Relaxed structures: TiC

In TiC, every Ti atom was replaced by Zr, Nb, Hf or Ta. Each began in the structure of TiC, and the atoms and the lattice relaxed within its symmetry.

HfC (Fm-3m), held on the lattice of TiC, relaxed in r2SCAN (VASP):
{"group": "Fm-3m", "cell": {"a": 4.333}, "sites": [["C", "4b", 0, 0, 0.5], ["Hf", "4a", 0, 0, 0]]}

HfC (Fm-3m), held on the lattice of TiC, relaxed in SCAN (VASP):
{"group": "Fm-3m", "cell": {"a": 4.323}, "sites": [["C", "4b", 0, 0, 0.5], ["Hf", "4a", 0, 0, 0]]}

HfC (Fm-3m), held on the lattice of TiC, relaxed in optB88-vdW (SIESTA):
{"group": "Fm-3m", "cell": {"a": 4.344}, "sites": [["C", "4b", 0, 0, 0.5], ["Hf", "4a", 0, 0, 0]]}
